Relaxed structures: ZnP2

In ZnP2, one Zn atom in 8 (site 1 of 2) was replaced by B, Ga or Cd. All runs used one cell of 24 atoms, in which the atoms and the lattice relaxed.

ZnP2 (P21/c), relaxed in r2SCAN+D3(BJ)-ATM:
{"group": "P2_1/c", "cell": {"a": 8.77, "b": 7.233, "c": 7.505, "beta": 102.36}, "sites": [["P", "4e", 0.0762, 0.7435, 0.895], ["P", "4e", 0.2351, 0.5191, 0.4398], ["P", "4e", 0.2424, 0.5151, 0.9284], ["P", "4e", 0.3759, 0.5732, 0.7164], ["Zn", "4e", 0.0824, 0.2473, 0.3943], ["Zn", "4e", 0.3924, 0.5961, 0.2244]]}

B substituting for Zn (site 1 of 2) in ZnP2 (P21/c), 1 in 8, spin-polarized, relaxed in r2SCAN:
24
Lattice="0.0089 7.1816 -0.0378 -1.596 -0.0401 7.3279 8.5651 0.0109 -0.0352" pbc="T T T"
P 6.463 0.14 0.483
P 6.417 3.452 0.527
Zn 7.684 5.37 0.704
P 7.851 1.828 0.916
Zn 2.943 4.308 1.644
P 2.767 6.731 1.612
Zn 4.718 0.723 1.989
P 4.886 3.078 2.058
B -0.012 1.725 2.858
P -0.043 5.404 2.851
P 1.162 3.533 3.103
P 1.173 0.054 3.154
P 5.654 0.099 4.071
P 5.733 3.408 4.063
P 7.142 1.728 4.279
Zn 6.887 5.379 4.384
P 2.072 4.038 5.123
Zn 2.225 6.495 5.218
P 4.216 0.507 5.704
Zn 4.035 2.847 5.657
P -0.776 5.312 6.519
Zn -0.671 1.789 6.558
P 0.647 3.694 6.772
P 0.552 7.007 6.848

B substituting for Zn (site 1 of 2) in ZnP2 (P21/c), 1 in 8, spin-polarized, relaxed in PBEsol:
24
Lattice="0.0065 7.1429 -0.0387 -1.5904 -0.0405 7.2936 8.5062 0.008 -0.0414" pbc="T T T"
P 6.417 0.135 0.483
P 6.368 3.435 0.512
Zn 7.629 5.338 0.693
P 7.807 1.82 0.909
Zn 2.915 4.284 1.64
P 2.745 6.679 1.603
Zn 4.68 0.715 1.972
P 4.84 3.05 2.044
B -0.006 1.729 2.847
P -0.053 5.377 2.837
P 1.149 3.502 3.077
P 1.167 0.061 3.15
P 5.611 0.094 4.037
P 5.685 3.387 4.046
P 7.101 1.715 4.257
Zn 6.83 5.346 4.358
P 2.056 4.023 5.091
Zn 2.209 6.454 5.183
Zn 4.001 2.834 5.627
P 4.181 0.51 5.673
Zn -0.674 1.779 6.528
P -0.785 5.278 6.484
P 0.642 3.669 6.747
P 0.547 6.969 6.803

B substituting for Zn (site 1 of 2) in ZnP2 (P21/c), 1 in 8, spin-polarized, relaxed in r2SCAN+D3(BJ)-ATM:
24
Lattice="0.0074 7.1471 -0.0388 -1.5906 -0.0408 7.2993 8.5282 0.0091 -0.0368" pbc="T T T"
P 6.433 0.135 0.483
P 6.385 3.437 0.519
Zn 7.649 5.343 0.697
P 7.819 1.82 0.91
Zn 2.93 4.287 1.638
P 2.754 6.697 1.605
Zn 4.695 0.719 1.979
P 4.861 3.064 2.049
B -0.008 1.724 2.848
P -0.046 5.377 2.839
P 1.17 0.056 3.146
P 1.157 3.51 3.087
P 5.627 0.094 4.05
P 5.703 3.391 4.049
P 7.112 1.718 4.263
Zn 6.853 5.35 4.365
P 2.063 4.014 5.099
Zn 2.217 6.46 5.194
Zn 4.014 2.831 5.634
P 4.196 0.5 5.68
Zn -0.672 1.779 6.533
P -0.775 5.284 6.492
P 0.645 3.671 6.747
P 0.551 6.974 6.817

Ga substituting for Zn (site 1 of 2) in ZnP2 (P21/c), 1 in 8, relaxed in r2SCAN:
24
Lattice="0.0002 7.241 -0.01 -1.6375 -0.0101 7.4948 8.6999 0.0001 -0.0552" pbc="T T T"
P 6.529 0.127 0.427
P 6.464 3.508 0.481
P 7.873 1.85 0.706
Zn 7.819 5.41 0.717
Zn 3.058 4.338 1.639
P 2.89 6.723 1.589
Zn 4.834 0.707 2.029
P 4.983 3.084 2.087
Ga 0.033 1.781 2.944
P -0.034 5.464 2.934
P 1.406 7.09 3.224
P 1.348 3.776 3.252
P 5.655 0.104 4.204
P 5.716 3.488 4.155
P 7.041 1.772 4.52
Zn 6.995 5.447 4.494
P 2.077 4.131 5.351
Zn 2.241 6.519 5.426
P 4.189 0.525 5.833
Zn 4.028 2.901 5.775
Zn -0.705 1.821 6.709
P -0.815 5.382 6.688
P 0.597 3.743 6.966
P 0.53 7.082 7.004

Ga substituting for Zn (site 1 of 2) in ZnP2 (P21/c), 1 in 8, relaxed in PBEsol:
24
Lattice="0.0001 7.2064 -0.0096 -1.6305 -0.0097 7.4577 8.6464 0.0001 -0.0585" pbc="T T T"
P 6.484 0.122 0.427
P 6.42 3.497 0.466
P 7.83 1.843 0.691
Zn 7.769 5.384 0.709
Zn 3.04 4.316 1.634
P 2.879 6.68 1.582
Zn 4.805 0.703 2.016
P 4.948 3.059 2.074
Ga 0.03 1.772 2.929
P -0.045 5.44 2.917
P 1.344 3.76 3.229
P 1.402 7.056 3.217
P 5.675 3.476 4.139
P 5.615 0.098 4.173
P 6.999 1.762 4.503
Zn 6.949 5.421 4.469
P 2.068 4.123 5.324
Zn 2.226 6.489 5.398
Zn 4 2.89 5.743
P 4.154 0.532 5.8
Zn -0.698 1.812 6.678
P -0.822 5.354 6.654
P 0.594 3.722 6.941
P 0.527 7.05 6.963

Ga substituting for Zn (site 1 of 2) in ZnP2 (P21/c), 1 in 8, relaxed in r2SCAN+D3(BJ)-ATM:
24
Lattice="0 7.2062 -0.0098 -1.6304 -0.0099 7.464 8.6654 0 -0.0542" pbc="T T T"
P 6.5 0.123 0.427
P 6.437 3.495 0.476
P 7.842 1.841 0.702
Zn 7.787 5.385 0.714
Zn 3.048 4.318 1.634
P 2.88 6.692 1.583
Zn 4.814 0.704 2.021
P 4.962 3.07 2.079
Ga 0.033 1.773 2.932
P -0.035 5.438 2.922
P 1.346 3.755 3.237
P 1.403 7.06 3.214
P 5.691 3.474 4.141
P 5.631 0.1 4.185
P 7.014 1.763 4.503
Zn 6.966 5.42 4.477
P 2.071 4.11 5.33
Zn 2.234 6.488 5.403
P 4.171 0.521 5.809
Zn 4.011 2.887 5.752
Zn -0.701 1.812 6.682
P -0.813 5.355 6.661
P 0.597 3.722 6.942
P 0.531 7.051 6.973

Cd substituting for Zn (site 1 of 2) in ZnP2 (P21/c), 1 in 8, relaxed in r2SCAN:
24
Lattice="-0.0012 7.3471 0.019 -1.6222 0.0194 7.4025 8.8788 -0.0014 0.0024" pbc="T T T"
P 6.685 0.148 0.432
P 6.598 3.566 0.53
P 7.979 1.886 0.705
Zn 7.983 5.491 0.809
Zn 3.15 4.385 1.648
P 3.022 6.784 1.577
Zn 4.956 0.71 2.038
P 5.084 3.13 2.097
Cd 0.151 1.822 2.943
P 0.079 5.566 2.946
P 1.559 7.151 3.188
P 1.459 3.905 3.306
P 5.848 3.549 4.149
P 5.76 0.127 4.251
P 7.12 1.802 4.529
Zn 7.168 5.549 4.49
P 2.175 4.249 5.366
Zn 2.312 6.638 5.415
P 4.234 0.554 5.811
Zn 4.113 2.982 5.755
Zn -0.735 1.877 6.616
P -0.786 5.484 6.637
P 0.614 3.81 6.882
P 0.539 7.217 6.966

Cd substituting for Zn (site 1 of 2) in ZnP2 (P21/c), 1 in 8, relaxed in PBEsol:
24
Lattice="-0.0016 7.3029 0.018 -1.6144 0.0185 7.3637 8.8217 -0.0019 -0.0009" pbc="T T T"
P 6.64 0.142 0.435
P 6.553 3.551 0.518
P 7.939 1.878 0.699
Zn 7.927 5.459 0.801
Zn 3.127 4.355 1.636
P 3.009 6.733 1.568
Zn 4.925 0.703 2.027
P 5.044 3.1 2.084
Cd 0.147 1.809 2.927
P 0.065 5.533 2.927
P 1.547 7.113 3.177
P 1.449 3.876 3.278
P 5.807 3.532 4.132
P 5.72 0.119 4.219
P 7.084 1.788 4.504
Zn 7.117 5.514 4.461
P 2.166 4.231 5.335
Zn 2.292 6.602 5.386
Zn 4.087 2.964 5.722
P 4.199 0.561 5.778
Zn -0.725 1.864 6.582
P -0.795 5.449 6.6
P 0.61 3.782 6.851
P 0.535 7.177 6.922

Cd substituting for Zn (site 1 of 2) in ZnP2 (P21/c), 1 in 8, relaxed in r2SCAN+D3(BJ)-ATM:
24
Lattice="-0.0013 7.3108 0.0195 -1.6147 0.0199 7.369 8.8438 -0.0015 0.0036" pbc="T T T"
P 6.658 0.145 0.435
P 6.57 3.555 0.527
P 7.951 1.88 0.702
Zn 7.949 5.466 0.808
Zn 3.138 4.362 1.64
P 3.015 6.751 1.569
Zn 4.936 0.706 2.03
P 5.061 3.115 2.088
Cd 0.153 1.814 2.93
P 0.078 5.541 2.934
P 1.557 7.12 3.177
P 1.456 3.885 3.29
P 5.824 3.535 4.134
P 5.735 0.121 4.23
P 7.094 1.791 4.509
Zn 7.137 5.521 4.47
P 2.17 4.227 5.343
Zn 2.304 6.606 5.393
Zn 4.097 2.967 5.729
P 4.215 0.551 5.787
Zn -0.728 1.866 6.585
P -0.786 5.455 6.607
P 0.613 3.787 6.855
P 0.538 7.185 6.932
